Relaxed structures: CoSi4O10

In CoSi4O10, every Co atom was replaced by Rh or Ir. Each began in the structure of CoSi4O10, and the atoms and the lattice relaxed within its symmetry.

CoSi4O10 (P4/ncc), spin-polarized, relaxed in HSE06+D3 (VASP):
{"group": "P4/ncc", "origin": 2, "cell": {"a": 7.218, "c": 15.315}, "sites": [["Co", "4c", 0.25, 0.25, 0.414], ["O", "8f", 0.0382, 0.5382, 0.75], ["O", "16g", 0.0041, 0.7105, 0.3732], ["O", "16g", 0.0295, 0.1517, 0.9102], ["Si", "16g", 0.0056, 0.0715, 0.6482]]}

CoSi4O10 (P4/ncc), spin-polarized, relaxed in rVV10 (our DFT code):
{"group": "P4/ncc", "origin": 2, "cell": {"a": 7.26, "c": 15.058}, "sites": [["Co", "4c", 0.25, 0.25, 0.4183], ["O", "8f", 0.0446, 0.5446, 0.75], ["O", "16g", 0.005, 0.7049, 0.377], ["O", "16g", 0.0222, 0.1589, 0.9147], ["Si", "16g", 0.0011, 0.076, 0.6454]]}

CoSi4O10 (P4/ncc), spin-polarized, relaxed in r2SCAN+D3(BJ) (our DFT code):
{"group": "P4/ncc", "origin": 2, "cell": {"a": 7.189, "c": 14.988}, "sites": [["Co", "4c", 0.25, 0.25, 0.4175], ["O", "8f", 0.0426, 0.5426, 0.75], ["O", "16g", 0.0048, 0.7063, 0.3762], ["O", "16g", 0.0244, 0.1573, 0.9139], ["Si", "16g", 0.002, 0.0746, 0.6458]]}

CoSi4O10 (P4/ncc), spin-polarized, relaxed in BEEF-vdW (VASP):
{"group": "P4/ncc", "origin": 2, "cell": {"a": 7.305, "c": 15.552}, "sites": [["Co", "4c", 0.25, 0.25, 0.413], ["O", "8f", 0.0404, 0.5404, 0.75], ["O", "16g", 0.0032, 0.709, 0.3721], ["O", "16g", 0.0264, 0.1516, 0.9095], ["Si", "16g", 0.0051, 0.0734, 0.649]]}

CoSi4O10 (P4/ncc), spin-polarized, relaxed in r2SCAN+rVV10 (our DFT code):
{"group": "P4/ncc", "origin": 2, "cell": {"a": 7.184, "c": 14.914}, "sites": [["Co", "4c", 0.25, 0.25, 0.4184], ["O", "8f", 0.0431, 0.5431, 0.75], ["O", "16g", 0.005, 0.7058, 0.377], ["O", "16g", 0.0237, 0.1585, 0.9148], ["Si", "16g", 0.0014, 0.075, 0.6453]]}

CoSi4O10 (P4/ncc), spin-polarized, relaxed in vdW-DF2 (SIESTA):
{"group": "P4/ncc", "origin": 2, "cell": {"a": 7.309, "c": 15.037}, "sites": [["Co", "4c", 0.25, 0.25, 0.4206], ["O", "8f", 0.0493, 0.5493, 0.75], ["O", "16g", 0.0061, 0.7009, 0.3794], ["O", "16g", 0.0177, 0.1646, 0.9175], ["Si", "16g", 0.0024, 0.579, 0.8563]]}

RhSi4O10 (P4/ncc), spin-polarized, relaxed in rVV10 (our DFT code):
{"group": "P4/ncc", "origin": 2, "cell": {"a": 7.406, "c": 15.163}, "sites": [["O", "8f", 0.049, 0.549, 0.75], ["O", "16g", 0.0001, 0.2022, 0.1266], ["O", "16g", 0.0135, 0.1494, 0.9153], ["Rh", "4c", 0.25, 0.25, 0.4217], ["Si", "16g", 0.0029, 0.0825, 0.6472]]}

RhSi4O10 (P4/ncc), spin-polarized, relaxed in r2SCAN+D3(BJ) (our DFT code):
{"group": "P4/ncc", "origin": 2, "cell": {"a": 7.342, "c": 15.073}, "sites": [["O", "8f", 0.0463, 0.5463, 0.75], ["O", "16g", 0.0006, 0.2045, 0.1272], ["O", "16g", 0.0167, 0.1467, 0.9147], ["Rh", "4c", 0.25, 0.25, 0.4214], ["Si", "16g", 0.0044, 0.0805, 0.6475]]}

RhSi4O10 (P4/ncc), spin-polarized, relaxed in BEEF-vdW (VASP):
{"group": "P4/ncc", "origin": 2, "cell": {"a": 7.458, "c": 15.742}, "sites": [["O", "8f", 0.0432, 0.5432, 0.75], ["O", "16g", 0.0018, 0.2078, 0.1319], ["O", "16g", 0.0197, 0.1403, 0.9092], ["Rh", "4c", 0.25, 0.25, 0.4155], ["Si", "16g", 0.008, 0.0786, 0.6513]]}

RhSi4O10 (P4/ncc), spin-polarized, relaxed in r2SCAN+rVV10 (our DFT code):
{"group": "P4/ncc", "origin": 2, "cell": {"a": 7.333, "c": 14.995}, "sites": [["O", "8f", 0.0475, 0.5475, 0.75], ["O", "16g", 0.0003, 0.2033, 0.1264], ["O", "16g", 0.0155, 0.1485, 0.9156], ["Rh", "4c", 0.25, 0.25, 0.4223], ["Si", "16g", 0.0034, 0.0813, 0.6469]]}

IrSi4O10 (P4/ncc), spin-polarized, relaxed in rVV10 (our DFT code):
{"group": "P4/ncc", "origin": 2, "cell": {"a": 7.426, "c": 15.215}, "sites": [["Ir", "4c", 0.25, 0.25, 0.4194], ["O", "8f", 0.0474, 0.5474, 0.75], ["O", "16g", 0, 0.2038, 0.1272], ["O", "16g", 0.015, 0.1459, 0.915], ["Si", "16g", 0.0048, 0.0816, 0.6477]]}

IrSi4O10 (P4/ncc), spin-polarized, relaxed in r2SCAN+D3(BJ) (our DFT code):
{"group": "P4/ncc", "origin": 2, "cell": {"a": 7.363, "c": 15.132}, "sites": [["Ir", "4c", 0.25, 0.25, 0.4188], ["O", "8f", 0.045, 0.545, 0.75], ["O", "16g", 0.0006, 0.2058, 0.1279], ["O", "16g", 0.0179, 0.1435, 0.9142], ["Si", "16g", 0.0062, 0.0798, 0.6481]]}

IrSi4O10 (P4/ncc), spin-polarized, relaxed in BEEF-vdW (VASP):
{"group": "P4/ncc", "origin": 2, "cell": {"a": 7.472, "c": 15.79}, "sites": [["Ir", "4c", 0.25, 0.25, 0.4134], ["O", "8f", 0.0421, 0.5421, 0.75], ["O", "16g", 0.0017, 0.2089, 0.1325], ["O", "16g", 0.0205, 0.1377, 0.909], ["Si", "16g", 0.0095, 0.078, 0.6517]]}

IrSi4O10 (P4/ncc), spin-polarized, relaxed in r2SCAN+rVV10 (our DFT code):
{"group": "P4/ncc", "origin": 2, "cell": {"a": 7.353, "c": 15.048}, "sites": [["Ir", "4c", 0.25, 0.25, 0.4197], ["O", "8f", 0.0461, 0.5461, 0.75], ["O", "16g", 0.0003, 0.2047, 0.1271], ["O", "16g", 0.0168, 0.1452, 0.9152], ["Si", "16g", 0.0052, 0.0806, 0.6474]]}

IrSi4O10 (P4/ncc), spin-polarized, relaxed in vdW-DF2 (SIESTA):
{"group": "P4/ncc", "origin": 2, "cell": {"a": 7.445, "c": 15.213}, "sites": [["Ir", "4c", 0.25, 0.25, 0.422], ["O", "8f", 0.0545, 0.5545, 0.75], ["O", "16g", 0.0018, 0.6974, 0.3754], ["O", "16g", 0.0085, 0.1554, 0.9176], ["Si", "16g", 0.0008, 0.5861, 0.8539]]}

IrSi4O10 (P4/ncc), held on the lattice of CoSi4O10, spin-polarized, relaxed in HSE06+D3 (VASP):
{"group": "P4/ncc", "origin": 2, "cell": {"a": 7.219, "c": 15.298}, "sites": [["Ir", "4c", 0.25, 0.25, 0.4195], ["O", "8f", 0.0557, 0.5557, 0.75], ["O", "16g", 0.0012, 0.696, 0.3709], ["O", "16g", 0.0079, 0.1563, 0.9137], ["Si", "16g", 0.0035, 0.5867, 0.8509]]}

IrSi4O10 (P4/ncc), held on the lattice of CoSi4O10, spin-polarized, relaxed in rVV10 (our DFT code):
{"group": "P4/ncc", "origin": 2, "cell": {"a": 7.26, "c": 15.058}, "sites": [["Ir", "4c", 0.25, 0.25, 0.4231], ["O", "8f", 0.0605, 0.5605, 0.75], ["O", "16g", 0.0025, 0.6919, 0.3745], ["O", "16g", 0.0029, 0.1618, 0.9179], ["Si", "16g", 0.0065, 0.59, 0.8535]]}

IrSi4O10 (P4/ncc), held on the lattice of CoSi4O10, spin-polarized, relaxed in r2SCAN+D3(BJ) (our DFT code):
{"group": "P4/ncc", "origin": 2, "cell": {"a": 7.189, "c": 14.988}, "sites": [["Ir", "4c", 0.25, 0.25, 0.4226], ["O", "8f", 0.0588, 0.5588, 0.75], ["O", "16g", 0.0021, 0.6932, 0.3738], ["O", "16g", 0.0049, 0.1607, 0.9171], ["Si", "16g", 0.0059, 0.5887, 0.8531]]}

IrSi4O10 (P4/ncc), held on the lattice of CoSi4O10, spin-polarized, relaxed in BEEF-vdW (VASP):
{"group": "P4/ncc", "origin": 2, "cell": {"a": 7.304, "c": 15.556}, "sites": [["Ir", "4c", 0.25, 0.25, 0.4177], ["O", "8f", 0.0554, 0.5554, 0.75], ["O", "16g", 0.0009, 0.6965, 0.3699], ["O", "16g", 0.0072, 0.155, 0.9124], ["Si", "16g", 0.0023, 0.5868, 0.85]]}

IrSi4O10 (P4/ncc), held on the lattice of CoSi4O10, spin-polarized, relaxed in r2SCAN+rVV10 (our DFT code):
{"group": "P4/ncc", "origin": 2, "cell": {"a": 7.184, "c": 14.919}, "sites": [["Ir", "4c", 0.25, 0.25, 0.4234], ["O", "8f", 0.0596, 0.5596, 0.75], ["O", "16g", 0.0023, 0.6925, 0.3744], ["O", "16g", 0.0042, 0.1617, 0.9179], ["Si", "16g", 0.0066, 0.5892, 0.8536]]}
